Crystal record: Cu2V3BiO8 (P-1)

The starting structure is that of Li2V3SbO8 (P2/c), with Li replaced by Cu, and Sb replaced by Bi.

Method
VASP relaxed the atoms and the lattice in PBE+U, with PBE PAW potentials (O, V_pv, Cu, Bi), a 520 eV cutoff, Gaussian smearing of 0.05 eV, U = 3.25 eV on V d and 4×4×3 k-points along the computed cell's own vectors. r2SCAN was run once at that geometry, with no U, from the same starting spins. The spins are collinear and spin–orbit coupling is left out, so no moment has an orbital part. An atom's moment is the part within a sphere round it, so the atoms' moments needn't add up to the cell's. In a test, such moments on V to Ni lay typically 0.2 to 0.4 μB from measured ordered moments. In a test, a search of spin orders like the one below ended with antiparallel spins for three in four known antiferromagnets, and with parallel ones for seven in eight ferromagnets.

Computing times, on virtual CPUs of a shared Intel Xeon server
Method | k-points | Work | Runs | Total CPU time
PBE+U (VASP) | 4×4×3 | 1 cell of 28 atoms, relaxed | 15 | 27 h
r2SCAN (VASP) | 4×4×3 | 1 cell of 28 atoms, fixed geometry | 1 | 3.6 h
A total includes any relaxation, mostly from another method's geometry, and further runs for band edges, spin states, other properties or references, whose cells and meshes can differ.

The relaxed crystal lies within 0.1 Å of the higher symmetry C2/m. In a test of crystals so near a higher symmetry, about one in twenty had stopped over 1 meV per atom short of its minimum. The PBE+U formation energy is against the pure elements, each relaxed by the same method but with no U on V. It includes the fitted corrections of Wang et al. (2021) that the Materials Project uses: −0.687 eV for each O and −1.700 eV for each V. In a test on known compounds, such values lay typically 0.05 eV per atom from measured enthalpies, and over 0.18 in one case of ten. It doesn't show whether the crystal is stable against other compounds.

Structure
The crystal is triclinic (P-1). Its 28-atom cell in extended XYZ format, in Å:
28
Lattice="6.4757 -0.0015 0.2714 -0.0017 5.9966 0.0053 -5.8741 0.0091 8.4749" pbc="T T T"
O -1.248 4.507 8.628
O 1.694 1.504 4.389
O -1.094 4.5 4.363
O 1.848 1.498 0.123
O -2.596 3.075 6.686
O 0.345 0.066 2.446
O -2.598 5.938 6.683
O 0.35 2.937 2.449
O 1.901 4.497 0.187
O -1.043 1.503 4.414
O 1.643 4.501 4.338
O -1.301 1.507 8.565
O 0.25 3.067 6.303
O 3.198 0.067 2.069
O 0.255 5.938 6.306
O 3.196 2.929 2.066
V 1.772 1.497 2.256
V 0.301 0.004 4.373
V 3.238 -0.001 0.136
V -1.172 4.507 6.496
V 3.237 2.998 0.138
V 0.3 3.002 4.376
Cu -0.053 4.499 0.837
Cu -2.99 1.482 5.049
Cu 3.59 4.522 3.703
Cu 0.653 1.505 7.915
Bi -4.408 4.501 6.364
Bi 5.008 1.504 2.388

Spin moments in μB, in the same order of atoms:
PBE+U: 0.00 0.01 0.01 0.00 −0.04 −0.04 −0.04 0.02 −0.02 −0.01 −0.01 −0.02 0.02 −0.04 −0.04 −0.04 1.86 1.09 1.12 1.86 1.11 −1.07 0.00 −0.01 −0.01 0.00 0.00 0.00
r2SCAN: 0.01 0.01 0.01 0.01 −0.05 −0.05 −0.04 0.01 −0.02 −0.01 −0.01 −0.02 0.01 −0.04 −0.05 −0.05 1.69 1.15 1.19 1.69 1.18 −1.00 −0.02 −0.02 −0.02 −0.02 0.00 0.00

Results
Net spin moment of the 28-atom cell: PBE+U gives 6.00 μB, r2SCAN gives 6.00 μB
Formation energy: PBE+U gives −1.831 eV/atom
Volume: PBE+U gives 12.09 Å³ per atom

In PBE+U the state given has antiparallel spins that don't cancel, and a gap at the computed k-points. Its spins started with sizes of 3 μB on V. The crystal was first relaxed from a start with parallel spins, and two other patterns of signs were then tried at that geometry. The lower lay 2 meV per atom of V below the first state, so it was relaxed in its turn and is the one given. The first had parallel spins, with a net moment of 8.00 μB for this cell. So small a difference leaves the true order open. The relaxation kept the symmetry of the atoms and their starting spins. Any distortions of under 0.02 Å were then averaged out. The crystal started in the space group P2/c and ended in P-1. That change may belong to this one state at 0 K, and need not be seen in a sample.